Relaxed structures: Sr2ScBiO6

In Sr2ScBiO6, every Sc atom was replaced by Al, Ti or La. Each began in the structure of Sr2ScBiO6, and the atoms and the lattice relaxed within its symmetry.

Sr2TiBiO6 (P4/mmm), unstable to distortion according to a learned potential, relaxed in PBEsol (GPAW) (doubtful):
{"group": "P4/mmm", "cell": {"a": 4.12, "c": 8.234}, "sites": [["Bi", "1c", 0.5, 0.5, 0], ["O", "2e", 0, 0.5, 0.5], ["O", "2f", 0, 0.5, 0], ["O", "2h", 0.5, 0.5, 0.2705], ["Sr", "2g", 0, 0, 0.277], ["Ti", "1d", 0.5, 0.5, 0.5]]}

Sr2AlBiO6 (P4/mmm), held on the lattice of Sr2ScBiO6, relaxed in PBEsol (GPAW):
{"group": "P4/mmm", "cell": {"a": 4.132, "c": 8.227}, "sites": [["Al", "1d", 0.5, 0.5, 0.5], ["Bi", "1c", 0.5, 0.5, 0], ["O", "2e", 0, 0.5, 0.5], ["O", "2f", 0, 0.5, 0], ["O", "2h", 0.5, 0.5, 0.2591], ["Sr", "2g", 0, 0, 0.2899]]}
